Crystal record: Ca2Si2P3Br3 (Cm)

Ca2Si2P3Br3 was built from Ca2Si2As3Br3 (Cm; itself made from Bi2Se3 by substitution) by replacing As by P.

How was it computed?
Structure relaxed by PBEsol in the program VASP. Relaxed separately: the machine-learned potential PET-OMat-S.

Computing times, on virtual CPUs of a shared server
Method | k-points | One run
PBEsol (VASP) | 6×4×6 | 3 min on 2 CPUs
TPSS (VASP) | 6×4×6 | 7.4 min on 2 CPUs
PBE0 (VASP) | 3×2×3 | 8.9 min on 2 CPUs
PET-OMat-S | n/a | under 1 s on 1 CPU
One run is the wall time to compute the 10-atom cell from scratch, at fixed geometry with those k-points, plus any analysis of its bands, orbitals and charges, which differs between methods.

A machine-learned potential finds that this structure, once disturbed, distorts and gains at least 9 meV per atom. The formation energy's elemental references include the Br2 molecule and orthorhombic P.

Where are the atoms?
{"space_group": "Cm (No. 8)", "abc_angstrom": [17.263, 3.96, 7.251], "angles": [90, 96.33, 90], "sites": [["Si", "2a", 0.8621, 0, 0.7608], ["Si", "2a", 0.1318, 0, 0.3472], ["Ca", "2a", 0.5806, 0, 0.829], ["Ca", "2a", 0.393, 0, 0.15], ["P", "2a", 0.9696, 0, 0.9462], ["P", "2a", 0.2934, 0, 0.7953], ["P", "2a", 0.1758, 0, 0.6668], ["Br", "2a", 0.5295, 0, 0.4335], ["Br", "2a", 0.8619, 0, 0.4267], ["Br", "2a", 0.7023, 0, 0.1445]]}

What is known of its stability?
At 0 K, PET-OMat-S finds it unstable, with imaginary vibration at the zone centre (down to 48i cm⁻¹).

What does the calculation predict?
Property | PBEsol | PET-OMat-S
Formation energy (eV/atom) | −0.723 | −0.721
Volume per atom (Å³) | 24.63 | 26.36

It has no band gap in PBEsol.